Relaxed structures: NdGeSi

Biaxial strain was applied to NdGeSi in the (001) plane. Positive strain is tensile. Indices refer to the conventional cell of the ordered crystal (Imma). On the tetragonal axes of the simpler crystal in which Si and Ge aren't told apart, (001) is of the type {001}. The atoms and the rest of the lattice relaxed, so that the only stress is the imposed one.

NdGeSi (Imma), spin-polarized, relaxed in PBE (VASP):
{"group": "Imma", "cell": {"a": 4.136, "b": 4.284, "c": 14.747}, "sites": [["Ge", "4e", 0, 0.25, 0.5455], ["Nd", "4e", 0, 0.25, 0.1291], ["Si", "4e", 0, 0.25, 0.7111]]}

NdGeSi (Imma), -1.5% biaxial strain in the (001) plane, spin-polarized, relaxed in PBE (VASP):
{"group": "Imma", "cell": {"a": 4.074, "b": 4.22, "c": 15.088}, "sites": [["Ge", "4e", 0, 0.25, 0.5469], ["Nd", "4e", 0, 0.25, 0.1296], ["Si", "4e", 0, 0.25, 0.7107]]}

NdGeSi (Imma), -3% biaxial strain in the (001) plane, spin-polarized, relaxed in PBE (VASP):
{"group": "Imma", "cell": {"a": 4.012, "b": 4.155, "c": 15.337}, "sites": [["Ge", "4e", 0, 0.25, 0.9529], ["Nd", "4e", 0, 0.25, 0.3698], ["Si", "4e", 0, 0.25, 0.79]]}

NdGeSi (Imma), -4.5% biaxial strain in the (001) plane, spin-polarized, relaxed in PBE (VASP):
{"group": "Imma", "cell": {"a": 3.95, "b": 4.091, "c": 15.58}, "sites": [["Ge", "4e", 0, 0.25, 0.5471], ["Nd", "4e", 0, 0.25, 0.1307], ["Si", "4e", 0, 0.25, 0.7096]]}

NdGeSi (Imma), -4.5% biaxial strain in the (001) plane, other dimensions held, spin-polarized, relaxed in PBE (VASP):
{"group": "Imma", "cell": {"a": 3.95, "b": 4.091, "c": 14.748}, "sites": [["Ge", "4e", 0, 0.25, 0.5463], ["Nd", "4e", 0, 0.25, 0.1294], ["Si", "4e", 0, 0.25, 0.71]]}
